Monoclinic Lu2TiNbO7 from first principles

This crystal was derived from Lu2AlNbO7 (Cm; itself made from Lu2Si2O7 by substitution) by replacing Al by Ti.

Method
The geometry is from r2SCAN (VASP, 520 eV cutoff) under symmetry constraints. Single-point runs followed with the hybrid HSEsol (VASP). Values from PBEsol (VASP) follow a separate relaxation.

Computing times, on virtual CPUs of a shared Intel Xeon server
Method | k-points | One run
r2SCAN (VASP) | 6×6×7 | 5.9 min on 16 CPUs
PBEsol (VASP) | 6×6×7 | 3.9 min on 12 CPUs
SCAN (VASP) | 6×6×7 | 9.9 min on 12 CPUs
HSEsol (VASP) | 4×4×4 | 91 min on 16 CPUs
One run is the wall time to compute the 11-atom cell from scratch, at fixed geometry with those k-points, plus any analysis of its bands, orbitals and charges, which differs between methods.

A machine-learned potential finds that this structure, once disturbed, distorts and gains at least 8 meV per atom. The spins were started parallel, and another order may lie lower.

Structure
The crystal is monoclinic (Cm). Its primitive cell in POSCAR format:
Lu2TiNbO7
1.0
-5.7449 0.0822 0.0012
1.8748 -5.431 0.0012
0.5693 0.7868 5.2462
O Ti Nb Lu
7 1 1 2
Direct
0.3998 0.0583 0.2059
0.9429 0.5966 0.792
0.5966 0.9429 0.792
0.0583 0.3998 0.2059
0.0018 0.0018 0.5013
0.4372 0.4372 0.7277
0.5683 0.5683 0.2688
0.2523 0.2523 0.3898
0.7474 0.7474 0.6085
0.3118 0.6837 0.004
0.6837 0.3118 0.004

Stability
At 0 K, the machine-learned potential MACE-MPA-0 finds no imaginary vibration in a supercell of 22 atoms.

Properties
Property | r2SCAN | HSEsol | PBEsol
Band gap (eV) | 0.36 | 1.12 | 0.00
Formation energy (eV/atom) | −3.425 | n/a | −3.196
Spin moment per atom (μB) | 0.09 | 0.09 | 0.09
Volume per atom (Å³) | 14.81 | n/a | 14.58

In r2SCAN the valence edge is mainly Ti d and Nb d; the conduction edge is mainly Nb d and Ti d. Local-orbital PBEsol in the program CP2K has no result, as it didn't converge within the allowed steps.